Relaxed structures: AgAlS2

In AgAlS2, every Ag atom was replaced by Li, Na or Au. Each began in the structure of AgAlS2, and the atoms and the lattice relaxed within its symmetry.

AgAlS2 (I-42d), relaxed in LDA (SIESTA):
{"group": "I-42d", "cell": {"a": 5.598, "c": 10.378}, "sites": [["Ag", "4a", 0, 0, 0], ["Al", "4b", 0, 0, 0.5], ["S", "8d", 0.215, 0.75, 0.625]]}

LiAlS2 (I-42d), relaxed in r2SCAN (our DFT code):
{"group": "I-42d", "cell": {"a": 5.569, "c": 10.212}, "sites": [["Al", "4b", 0, 0, 0.5], ["Li", "4a", 0, 0, 0], ["S", "8d", 0.2227, 0.75, 0.625]]}

LiAlS2 (I-42d), relaxed in LDA (SIESTA):
{"group": "I-42d", "cell": {"a": 5.494, "c": 10.109}, "sites": [["Al", "4b", 0, 0, 0.5], ["Li", "4a", 0, 0, 0], ["S", "8d", 0.2304, 0.75, 0.625]]}

NaAlS2 (I-42d), relaxed in LDA (SIESTA):
{"group": "I-42d", "cell": {"a": 6.301, "c": 8.593}, "sites": [["Al", "4b", 0, 0, 0.5], ["Na", "4a", 0, 0, 0], ["S", "8d", 0.1899, 0.75, 0.625]]}

AuAlS2 (I-42d), unstable to distortion according to a learned potential, relaxed in LDA (SIESTA):
{"group": "I-42d", "cell": {"a": 5.527, "c": 10.584}, "sites": [["Al", "4b", 0, 0, 0.5], ["Au", "4a", 0, 0, 0], ["S", "8d", 0.2178, 0.75, 0.625]]}

NaAlS2 (I-42d), held on the lattice of AgAlS2, relaxed in r2SCAN (our DFT code):
{"group": "I-42d", "cell": {"a": 5.73, "c": 10.345}, "sites": [["Al", "4b", 0, 0, 0.5], ["Na", "4a", 0, 0, 0], ["S", "8d", 0.1933, 0.75, 0.625]]}

NaAlS2 (I-42d), held on the lattice of AgAlS2, relaxed in LDA (SIESTA):
{"group": "I-42d", "cell": {"a": 5.598, "c": 10.377}, "sites": [["Al", "4b", 0, 0, 0.5], ["Na", "4a", 0, 0, 0], ["S", "8d", 0.2005, 0.75, 0.625]]}
